Relaxed structures: TiS2

One point defect at a time was put into strained TiS2: Ti vacancy; S interstitial; Ti interstitial. The perfect cell has 27 atoms. Its lattice was held, and the atoms relaxed.

TiS2 (P-3m1), under +1.5% of biaxial strain in the (0001) plane, relaxed in PBE+D3(BJ) (VASP):
{"group": "P-3m1", "cell": {"a": 3.407, "c": 5.479}, "sites": [["S", "2d", "1/3", "2/3", 0.2572], ["Ti", "1a", 0, 0, 0]]}

A neutral Ti vacancy in TiS2 (P-3m1), under +1.5% of biaxial strain in the (0001) plane, 27-atom cell, relaxed in PBE+D3(BJ) (VASP) (doubtful: the cell, or its vacuum, may be too small for this result):
{"group": "P-1", "cell": {"a": 8.053, "b": 8.053, "c": 8.053, "alpha": 78.79, "beta": 78.79, "gamma": 78.79}, "sites": [["S", "2i", 0.0161, 0.0161, 0.6222], ["S", "2i", 0.0228, 0.7154, 0.0459], ["S", "2i", 0.0294, 0.3692, 0.3459], ["S", "2i", 0.2833, 0.9771, 0.9541], ["S", "2i", 0.3004, 0.3003, 0.6382], ["S", "2i", 0.3162, 0.6429, 0.3086], ["S", "2i", 0.3571, 0.6837, 0.6913], ["S", "2i", 0.3601, 0.3599, 0.0239], ["S", "2i", 0.3693, 0.0295, 0.3458], ["Ti", "2i", 0.008, 0.6665, 0.3407], ["Ti", "2i", 0.3252, 0.6747, 0], ["Ti", "2i", 0.3333, 0.992, 0.6593], ["Ti", "2i", 0.3371, 0.337, 0.3294]]}

A neutral S interstitial in TiS2 (P-3m1), under +1.5% of biaxial strain in the (0001) plane, 27-atom cell, relaxed in PBE+D3(BJ) (VASP):
28
Lattice="5.111 -2.9508 5.4792 5.111 2.9508 -5.4792 0 5.9016 5.4792" pbc="T T T"
S 3.43 3.917 -1.471
S 1.704 0.939 -1.429
S 5.184 1.016 -1.36
S 8.446 1.016 -1.36
S 5.165 6.867 -1.404
S 6.815 4.021 -1.343
Ti 5.156 3.025 0.039
Ti 8.473 3.025 0.039
Ti 6.815 6.084 0.218
S 3.393 1.98 1.344
S 6.815 1.989 1.415
S 5.019 4.882 1.439
S 5.804 7.773 1.696
S 5.088 0.967 4.008
S 6.815 3.932 3.991
S 3.353 3.916 4.075
Ti 3.529 5.989 5.312
Ti 6.815 -0.014 5.444
Ti 5.138 2.9 5.365
Ti 8.492 2.9 5.365
Ti 6.815 5.864 5.482
S 5.125 -0.971 6.824
S 6.815 1.946 6.821
S 5.233 4.844 6.84
S 8.396 4.844 6.84
S 3.499 1.931 6.918
S 2.714 4.822 7.176
Ti 4.989 3.038 10.791

A neutral Ti interstitial in TiS2 (P-3m1), under +1.5% of biaxial strain in the (0001) plane, 27-atom cell, relaxed in PBE+D3(BJ) (VASP):
{"group": "R-3m", "cell": {"a": 10.222, "c": 16.438}, "sites": [["S", "18h", 0.1081, 0.5541, 0.9119], ["S", "18h", 0.1088, 0.5544, 0.2471], ["S", "18h", 0.1097, 0.5548, 0.5819], ["Ti", "3a", 0, 0, 0], ["Ti", "3b", 0, 0, 0.5], ["Ti", "6c", 0, 0, 0.3263], ["Ti", "18f", 0, 0.3343, 0]]}
